Relaxed structures: La3Se2S

One point defect at a time was put into La3Se2S: Se-on-S antisite; La vacancy (next to 6 Se); Se interstitial. The perfect cell has 24 atoms. Its lattice was held, and the atoms relaxed.

A neutral Se-on-S antisite in La3Se2S (P-3m1), 24-atom cell, relaxed in r2SCAN (VASP):
{"group": "P-3m1", "cell": {"a": 8.515, "c": 10.475}, "sites": [["La", "1a", 0, 0, 0], ["La", "2d", "1/3", "2/3", 0.3452], ["La", "3e", 0, 0.5, 0], ["La", "6i", 0.1714, 0.3428, 0.6588], ["S", "3f", 0, 0.5, 0.5], ["Se", "1b", 0, 0, 0.5], ["Se", "2d", "1/3", "2/3", 0.834], ["Se", "6i", 0.1665, 0.333, 0.1713]]}

A neutral Se-on-S antisite in La3Se2S (P-3m1), 24-atom cell, relaxed in PBEsol (VASP):
{"group": "P-3m1", "cell": {"a": 8.395, "c": 10.338}, "sites": [["La", "1a", 0, 0, 0], ["La", "2d", "1/3", "2/3", 0.3449], ["La", "3e", 0, 0.5, 0], ["La", "6i", 0.171, 0.3419, 0.659], ["S", "3f", 0, 0.5, 0.5], ["Se", "1b", 0, 0, 0.5], ["Se", "2d", "1/3", "2/3", 0.8336], ["Se", "6i", 0.1665, 0.3331, 0.1714]]}

A neutral La vacancy (next to 6 Se) in La3Se2S (P-3m1), 24-atom cell, relaxed in r2SCAN (VASP):
{"group": "P-3m1", "cell": {"a": 8.515, "c": 10.475}, "sites": [["La", "2d", "1/3", "2/3", 0.3483], ["La", "3e", 0, 0.5, 0], ["La", "6i", 0.1662, 0.3324, 0.6568], ["S", "1b", 0, 0, 0.5], ["S", "3f", 0, 0.5, 0.5], ["Se", "2d", "1/3", "2/3", 0.8299], ["Se", "6i", 0.1677, 0.3353, 0.1704]]}

A neutral La vacancy (next to 6 Se) in La3Se2S (P-3m1), 24-atom cell, relaxed in PBEsol (VASP):
{"group": "P-3m1", "cell": {"a": 8.395, "c": 10.338}, "sites": [["La", "2d", "1/3", "2/3", 0.3467], ["La", "3e", 0, 0.5, 0], ["La", "6i", 0.1663, 0.3326, 0.6566], ["S", "1b", 0, 0, 0.5], ["S", "3f", 0, 0.5, 0.5], ["Se", "2d", "1/3", "2/3", 0.8295], ["Se", "6i", 0.1663, 0.3326, 0.1694]]}

A neutral Se interstitial in La3Se2S (P-3m1), 24-atom cell, relaxed in r2SCAN (VASP):
{"group": "P3m1", "cell": {"a": 8.515, "c": 10.475}, "sites": [["La", "1a", 0, 0, 0.0086], ["La", "1b", "1/3", "2/3", 0.3628], ["La", "1c", "2/3", "1/3", 0.6697], ["La", "3d", 0.1749, 0.3498, 0.6707], ["La", "3d", 0.3379, 0.1689, 0.3526], ["La", "3d", 0.5026, 0.0053, 0.0035], ["S", "1a", 0, 0, 0.2619], ["S", "3d", 0.5026, 0.0052, 0.51], ["Se", "1a", 0, 0, 0.5423], ["Se", "1b", "1/3", "2/3", 0.8472], ["Se", "1c", "2/3", "1/3", 0.1783], ["Se", "3d", 0.1867, 0.3735, 0.1697], ["Se", "3d", 0.3291, 0.1645, 0.8366]]}

A neutral Se interstitial in La3Se2S (P-3m1), 24-atom cell, relaxed in PBEsol (VASP):
{"group": "P3m1", "cell": {"a": 8.395, "c": 10.338}, "sites": [["La", "1a", 0, 0, 0.0068], ["La", "1b", "1/3", "2/3", 0.3623], ["La", "1c", "2/3", "1/3", 0.6688], ["La", "3d", 0.1739, 0.3478, 0.6709], ["La", "3d", 0.3397, 0.1699, 0.3531], ["La", "3d", 0.5023, 0.0047, 0.0039], ["S", "1a", 0, 0, 0.2613], ["S", "3d", 0.5018, 0.0036, 0.5109], ["Se", "1a", 0, 0, 0.5388], ["Se", "1b", "1/3", "2/3", 0.8465], ["Se", "1c", "2/3", "1/3", 0.1776], ["Se", "3d", 0.1855, 0.371, 0.1711], ["Se", "3d", 0.3299, 0.1649, 0.8362]]}
